Relaxed structures: Pt3Ni2Au

Hydrostatic pressure was applied to Pt3Ni2Au. The atoms and the lattice relaxed at each pressure.

Pt3Ni2Au (P4/mmm), spin-polarized, relaxed in AM05 (VASP):
{"group": "P4/mmm", "cell": {"a": 2.725, "c": 11.141}, "sites": [["Au", "1b", 0, 0, 0.5], ["Ni", "2g", 0, 0, 0.1559], ["Pt", "1c", 0.5, 0.5, 0], ["Pt", "2h", 0.5, 0.5, 0.3093]]}

Pt3Ni2Au (P4/mmm), spin-polarized, relaxed in r2SCAN (our DFT code) (doubtful):
{"group": "P4/mmm", "cell": {"a": 2.761, "c": 11.201}, "sites": [["Au", "1b", 0, 0, 0.5], ["Ni", "2g", 0, 0, 0.1567], ["Pt", "1c", 0.5, 0.5, 0], ["Pt", "2h", 0.5, 0.5, 0.3076]]}

Pt3Ni2Au (P4/mmm), spin-polarized, relaxed in HSE06 (our DFT code) (doubtful):
{"group": "P4/mmm", "cell": {"a": 2.756, "c": 11.442}, "sites": [["Au", "1b", 0, 0, 0.5], ["Ni", "2g", 0, 0, 0.1572], ["Pt", "1c", 0.5, 0.5, 0], ["Pt", "2h", 0.5, 0.5, 0.3116]]}

Pt3Ni2Au (P4/mmm), spin-polarized, relaxed in HISS (our DFT code) (doubtful):
{"group": "P4/mmm", "cell": {"a": 2.781, "c": 11.252}, "sites": [["Au", "1b", 0, 0, 0.5], ["Ni", "2g", 0, 0, 0.1569], ["Pt", "1c", 0.5, 0.5, 0], ["Pt", "2h", 0.5, 0.5, 0.3116]]}

Pt3Ni2Au (P4/mmm), at 2.5 GPa, spin-polarized, relaxed in PBEsol (our DFT code):
{"group": "P4/mmm", "cell": {"a": 2.725, "c": 11.111}, "sites": [["Au", "1b", 0, 0, 0.5], ["Ni", "2g", 0, 0, 0.156], ["Pt", "1c", 0.5, 0.5, 0], ["Pt", "2h", 0.5, 0.5, 0.3091]]}

Pt3Ni2Au (P4/mmm), at 2.5 GPa, spin-polarized, relaxed in AM05 (VASP):
{"group": "P4/mmm", "cell": {"a": 2.718, "c": 11.088}, "sites": [["Au", "1b", 0, 0, 0.5], ["Ni", "2g", 0, 0, 0.1559], ["Pt", "1c", 0.5, 0.5, 0], ["Pt", "2h", 0.5, 0.5, 0.3094]]}

Pt3Ni2Au (P4/mmm), at 2.5 GPa, spin-polarized, relaxed in r2SCAN (our DFT code) (doubtful):
{"group": "P4/mmm", "cell": {"a": 2.752, "c": 11.143}, "sites": [["Au", "1b", 0, 0, 0.5], ["Ni", "2g", 0, 0, 0.1567], ["Pt", "1c", 0.5, 0.5, 0], ["Pt", "2h", 0.5, 0.5, 0.3078]]}

Pt3Ni2Au (P4/mmm), at 2.5 GPa, spin-polarized, relaxed in HSE06 (our DFT code) (doubtful):
{"group": "P4/mmm", "cell": {"a": 2.744, "c": 11.403}, "sites": [["Au", "1b", 0, 0, 0.5], ["Ni", "2g", 0, 0, 0.1571], ["Pt", "1c", 0.5, 0.5, 0], ["Pt", "2h", 0.5, 0.5, 0.3117]]}

Pt3Ni2Au (P4/mmm), at 2.5 GPa, spin-polarized, relaxed in HISS (our DFT code) (doubtful):
{"group": "P4/mmm", "cell": {"a": 2.771, "c": 11.2}, "sites": [["Au", "1b", 0, 0, 0.5], ["Ni", "2g", 0, 0, 0.1568], ["Pt", "1c", 0.5, 0.5, 0], ["Pt", "2h", 0.5, 0.5, 0.3116]]}

Pt3Ni2Au (P4/mmm), at 5 GPa, spin-polarized, relaxed in PBEsol (our DFT code):
{"group": "P4/mmm", "cell": {"a": 2.718, "c": 11.063}, "sites": [["Au", "1b", 0, 0, 0.5], ["Ni", "2g", 0, 0, 0.156], ["Pt", "1c", 0.5, 0.5, 0], ["Pt", "2h", 0.5, 0.5, 0.3093]]}

Pt3Ni2Au (P4/mmm), at 5 GPa, spin-polarized, relaxed in AM05 (VASP):
{"group": "P4/mmm", "cell": {"a": 2.71, "c": 11.04}, "sites": [["Au", "1b", 0, 0, 0.5], ["Ni", "2g", 0, 0, 0.1559], ["Pt", "1c", 0.5, 0.5, 0], ["Pt", "2h", 0.5, 0.5, 0.3095]]}

Pt3Ni2Au (P4/mmm), at 5 GPa, spin-polarized, relaxed in r2SCAN (our DFT code) (doubtful):
{"group": "P4/mmm", "cell": {"a": 2.744, "c": 11.09}, "sites": [["Au", "1b", 0, 0, 0.5], ["Ni", "2g", 0, 0, 0.1567], ["Pt", "1c", 0.5, 0.5, 0], ["Pt", "2h", 0.5, 0.5, 0.308]]}

Pt3Ni2Au (P4/mmm), at 5 GPa, spin-polarized, relaxed in HSE06 (our DFT code) (doubtful):
{"group": "P4/mmm", "cell": {"a": 2.734, "c": 11.357}, "sites": [["Au", "1b", 0, 0, 0.5], ["Ni", "2g", 0, 0, 0.1571], ["Pt", "1c", 0.5, 0.5, 0], ["Pt", "2h", 0.5, 0.5, 0.3118]]}

Pt3Ni2Au (P4/mmm), at 5 GPa, spin-polarized, relaxed in HISS (our DFT code) (doubtful):
{"group": "P4/mmm", "cell": {"a": 2.761, "c": 11.153}, "sites": [["Au", "1b", 0, 0, 0.5], ["Ni", "2g", 0, 0, 0.1568], ["Pt", "1c", 0.5, 0.5, 0], ["Pt", "2h", 0.5, 0.5, 0.3116]]}

Pt3Ni2Au (P4/mmm), at 7.5 GPa, spin-polarized, relaxed in PBEsol (our DFT code):
{"group": "P4/mmm", "cell": {"a": 2.711, "c": 11.018}, "sites": [["Au", "1b", 0, 0, 0.5], ["Ni", "2g", 0, 0, 0.156], ["Pt", "1c", 0.5, 0.5, 0], ["Pt", "2h", 0.5, 0.5, 0.3094]]}

Pt3Ni2Au (P4/mmm), at 7.5 GPa, spin-polarized, relaxed in AM05 (VASP):
{"group": "P4/mmm", "cell": {"a": 2.704, "c": 10.994}, "sites": [["Au", "1b", 0, 0, 0.5], ["Ni", "2g", 0, 0, 0.1559], ["Pt", "1c", 0.5, 0.5, 0], ["Pt", "2h", 0.5, 0.5, 0.3096]]}

Pt3Ni2Au (P4/mmm), at 7.5 GPa, spin-polarized, relaxed in r2SCAN (our DFT code) (doubtful):
{"group": "P4/mmm", "cell": {"a": 2.737, "c": 11.041}, "sites": [["Au", "1b", 0, 0, 0.5], ["Ni", "2g", 0, 0, 0.1566], ["Pt", "1c", 0.5, 0.5, 0], ["Pt", "2h", 0.5, 0.5, 0.3082]]}

Pt3Ni2Au (P4/mmm), at 7.5 GPa, spin-polarized, relaxed in HSE06 (our DFT code) (doubtful):
{"group": "P4/mmm", "cell": {"a": 2.725, "c": 11.31}, "sites": [["Au", "1b", 0, 0, 0.5], ["Ni", "2g", 0, 0, 0.1571], ["Pt", "1c", 0.5, 0.5, 0], ["Pt", "2h", 0.5, 0.5, 0.3119]]}

Pt3Ni2Au (P4/mmm), at 7.5 GPa, spin-polarized, relaxed in HISS (our DFT code) (doubtful):
{"group": "P4/mmm", "cell": {"a": 2.751, "c": 11.11}, "sites": [["Au", "1b", 0, 0, 0.5], ["Ni", "2g", 0, 0, 0.1568], ["Pt", "1c", 0.5, 0.5, 0], ["Pt", "2h", 0.5, 0.5, 0.3117]]}

Pt3Ni2Au (P4/mmm), at 10 GPa, spin-polarized, relaxed in PBEsol (our DFT code):
{"group": "P4/mmm", "cell": {"a": 2.704, "c": 10.974}, "sites": [["Au", "1b", 0, 0, 0.5], ["Ni", "2g", 0, 0, 0.1559], ["Pt", "1c", 0.5, 0.5, 0], ["Pt", "2h", 0.5, 0.5, 0.3094]]}

Pt3Ni2Au (P4/mmm), at 10 GPa, spin-polarized, relaxed in AM05 (VASP):
{"group": "P4/mmm", "cell": {"a": 2.697, "c": 10.95}, "sites": [["Au", "1b", 0, 0, 0.5], ["Ni", "2g", 0, 0, 0.1559], ["Pt", "1c", 0.5, 0.5, 0], ["Pt", "2h", 0.5, 0.5, 0.3096]]}

Pt3Ni2Au (P4/mmm), at 10 GPa, spin-polarized, relaxed in r2SCAN (our DFT code) (doubtful):
{"group": "P4/mmm", "cell": {"a": 2.729, "c": 10.996}, "sites": [["Au", "1b", 0, 0, 0.5], ["Ni", "2g", 0, 0, 0.1566], ["Pt", "1c", 0.5, 0.5, 0], ["Pt", "2h", 0.5, 0.5, 0.3083]]}

Pt3Ni2Au (P4/mmm), at 10 GPa, spin-polarized, relaxed in HSE06 (our DFT code) (doubtful):
{"group": "P4/mmm", "cell": {"a": 2.716, "c": 11.264}, "sites": [["Au", "1b", 0, 0, 0.5], ["Ni", "2g", 0, 0, 0.1571], ["Pt", "1c", 0.5, 0.5, 0], ["Pt", "2h", 0.5, 0.5, 0.3119]]}

Pt3Ni2Au (P4/mmm), at 10 GPa, spin-polarized, relaxed in HISS (our DFT code) (doubtful):
{"group": "P4/mmm", "cell": {"a": 2.742, "c": 11.071}, "sites": [["Au", "1b", 0, 0, 0.5], ["Ni", "2g", 0, 0, 0.1568], ["Pt", "1c", 0.5, 0.5, 0], ["Pt", "2h", 0.5, 0.5, 0.3117]]}
